Trigonal Ti4Sn2CN from first principles

The starting structure is that of Ti2AlC (P6_3/mmc), with half of the C replaced by N and Al replaced by Sn in one ordered arrangement.

The geometry is from PBEsol (Quantum ESPRESSO, 60 Ry cutoff) under symmetry constraints. Values from the machine-learned potential PET-OMat-S follow a separate relaxation.

Computing times, on virtual CPUs of a shared server
Method | k-points | One run
PBEsol (Quantum ESPRESSO) | 14×14×3 | 1.7 min on 8 CPUs
SCAN (VASP) | 14×14×3 | not given
PET-OMat-S | n/a | under 1 s on 1 CPU
One run is the wall time to compute the 8-atom cell from scratch, at fixed geometry with those k-points, plus any analysis of its bands, orbitals and charges, which differs between methods.

The density of states is a broadened average over interpolated bands, and can be 20% or more from the value at the Fermi level itself. The formation energy's elemental references include diamond-cubic C.

Method | Formation energy (eV/atom) | Volume per atom (Å³) | Bulk modulus (GPa) | Density of states at E_F (states/eV per atom)
PBEsol | −1.038 | 14.32 | n/a | 0.60
PET-OMat-S | −0.943 | 14.82 | 132 | n/a

It has no band gap in PBEsol, and the states at the Fermi level are mainly Ti d.

At 0 K, PET-OMat-S finds no imaginary vibration in a supercell of 32 atoms.

The crystal is trigonal (P-3m1). Its primitive cell in extended XYZ format, in Å:
8
Lattice="3.1324 0 0 -1.5662 2.7127 0 0 0 13.4852" pbc="T T T"
C 0 0 0
N 0 0 6.743
Ti 0 1.808 1.11
Ti 1.566 0.904 7.79
Ti 1.566 0.904 12.375
Ti 0 1.808 5.695
Sn 0 1.808 10.081
Sn 1.566 0.904 3.404